MnPt7 (R-3m)

MnPt7 was derived from MnPd7 (Fm-3m) by replacing Pd by Pt.

The geometry is from PBEsol (our DFT code, 420 eV cutoff) under symmetry constraints. Values from the machine-learned potential PET-OMat-S and r2SCAN (our DFT code) follow a separate relaxation.

Computing times, on virtual CPUs of a shared AMD EPYC server
Method | k-points | One run
PBEsol (our DFT code) | 7×7×7 | 1.8 min on 2 CPUs
OFR2 (VASP) | 7×7×7 | not given
r2SCAN (our DFT code) | 7×7×7 | 90 s on 2 CPUs
PET-OMat-S | n/a | under 1 s on 1 CPU
PBEsol+DMFT (w2dynamics) | 8×8×8 | not given
One run is the wall time to compute the 16-atom cell from scratch, at fixed geometry with those k-points, plus any analysis of its bands, orbitals and charges, which differs between methods. DMFT's k-points and times are for primitive cells, which can have fewer atoms, and one run covers its bands and all the iterations of its loop.

To within 0.02 Å, the relaxed crystal has the higher symmetry Fm-3m. In a test of crystals so near a higher symmetry, about one in twenty had stopped over 1 meV per atom short of its minimum. The formation energy's elemental references include antiferromagnetic fcc Mn. The density of states is a broadened average over interpolated bands, and can be 20% or more from the value at the Fermi level itself. Bulk MnPt7 was computed with one antiparallel order, which can lower its symmetry. At its relaxed geometry under PBEsol, the parallel order ends about 70 meV per magnetic atom higher, and no other order was tried.

{"space_group": "R-3m (No. 166, hexagonal axes)", "abc_angstrom": [5.518, 5.518, 13.508], "angles": [90, 90, 120], "sites": [["Mn", "3a", 0, 0, 0], ["Pt", "3b", 0, 0, 0.5], ["Pt", "9e", 0, 0.5, 0], ["Pt", "9d", 0, 0.5, 0.5]]}

At 0 K, PBEsol finds no imaginary vibration at the zone centre.

Property | PBEsol | PET-OMat-S | r2SCAN
Formation energy (eV/atom) | −0.163 | −0.188 | −0.279
Volume per atom (Å³) | 14.84 | 15.45 | 15.17
Bulk modulus (GPa) | 266 | 198 | 250
Density of states within 0.4 eV of E_F (states/eV per atom) | 1.05 | n/a | 0.96
Shear modulus (GPa) | 86 | 58 | 75
Debye temperature from elasticity (K) | 284 | 234 | 266

It has no band gap in PBEsol, and the states at the Fermi level are mainly Pt d. Dynamical mean-field theory (PBEsol+DMFT in w2dynamics; U = 6 eV and J = 0.76 eV on Mn d) describes the paramagnet at 600 K. Such results depend on U and J. The paramagnet is a metal whose carriers scatter off the localised d electrons of Mn, so no mass enhancement is given. It has unscreened d moments of up to 4.2 μB.